Relaxed structures: In2Al2N3P

In In2Al2N3P, one Al atom in 8 (next to 2 N) was replaced by Mg, Zn or Pb. All runs used one cell of 32 atoms, in which the atoms and the lattice relaxed.

In2Al2N3P (Pmm2), relaxed in PBEsol (VASP):
{"group": "Pmm2", "cell": {"a": 3.416, "b": 3.531, "c": 9.85}, "sites": [["Al", "1b", 0, 0.5, 0.5123], ["Al", "1b", 0, 0.5, 0.9623], ["In", "1c", 0.5, 0, 0.2913], ["In", "1c", 0.5, 0, 0.7351], ["N", "1a", 0, 0, 0.6018], ["N", "1d", 0.5, 0.5, 0.4201], ["N", "1d", 0.5, 0.5, 0.8659], ["P", "1a", 0, 0, 0.1112]]}

Mg substituting for Al (next to 2 N) in In2Al2N3P (Pmm2), 1 in 8, relaxed in PBEsol (VASP):
{"group": "Fmm2", "cell": {"a": 7.012, "b": 13.608, "c": 20.056}, "sites": [["Al", "4a", 0, 0, 0.243], ["Al", "4a", 0, 0, 0.517], ["Al", "4a", 0, 0, 0.743], ["Al", "8c", 0, 0.2458, 0.5201], ["Al", "8c", 0, 0.2497, 0.2435], ["In", "16e", 0.2494, 0.1267, 0.633], ["In", "16e", 0.2494, 0.1253, 0.3529], ["Mg", "4a", 0, 0, 0.0254], ["N", "8b", 0.25, 0.25, 0.2004], ["N", "8c", 0, 0.1214, 0.5665], ["N", "8c", 0, 0.125, 0.7895], ["N", "8c", 0, 0.1251, 0.2893], ["N", "8c", 0, 0.1382, 0.0717], ["N", "8d", 0.2499, 0, 0.1981], ["P", "8b", 0.25, 0.25, 0.4442], ["P", "8d", 0.2488, 0, 0.941]]}

Zn substituting for Al (next to 2 N) in In2Al2N3P (Pmm2), 1 in 8, relaxed in PBEsol (VASP):
{"group": "Fmm2", "cell": {"a": 7.032, "b": 13.518, "c": 19.976}, "sites": [["Al", "4a", 0, 0, 0.2429], ["Al", "4a", 0, 0, 0.5175], ["Al", "4a", 0, 0, 0.7428], ["Al", "8c", 0, 0.2472, 0.5196], ["Al", "8c", 0, 0.2498, 0.2435], ["In", "16e", 0.2493, 0.1259, 0.132], ["In", "16e", 0.2498, 0.1239, 0.3534], ["N", "8b", 0.25, 0.25, 0.2002], ["N", "8c", 0, 0.1226, 0.5667], ["N", "8c", 0, 0.1248, 0.2901], ["N", "8c", 0, 0.1248, 0.7901], ["N", "8c", 0, 0.1345, 0.0702], ["N", "8d", 0.2499, 0, 0.1984], ["P", "8b", 0.25, 0.25, 0.4442], ["P", "8d", 0.2458, 0, 0.9444], ["Zn", "4a", 0, 0, 0.0201]]}

Pb substituting for Al (next to 2 N) in In2Al2N3P (Pmm2), 1 in 8, relaxed in PBEsol (VASP):
{"group": "Fmm2", "cell": {"a": 6.995, "b": 14.012, "c": 19.966}, "sites": [["Al", "4a", 0, 0, 0.2428], ["Al", "4a", 0, 0, 0.5205], ["Al", "4a", 0, 0, 0.7418], ["Al", "8c", 0, 0.2328, 0.5201], ["Al", "8c", 0, 0.2491, 0.2436], ["In", "16e", 0.249, 0.1271, 0.8511], ["In", "16e", 0.2492, 0.1286, 0.135], ["N", "8b", 0.25, 0.25, 0.2026], ["N", "8c", 0, 0.1157, 0.5681], ["N", "8c", 0, 0.1243, 0.7872], ["N", "8c", 0, 0.1248, 0.2876], ["N", "8c", 0, 0.1637, 0.0772], ["N", "8d", 0.2485, 0, 0.1971], ["P", "8b", 0.25, 0.25, 0.4425], ["P", "8d", 0.2327, 0, 0.4364], ["Pb", "4a", 0, 0, 0.0258]]}
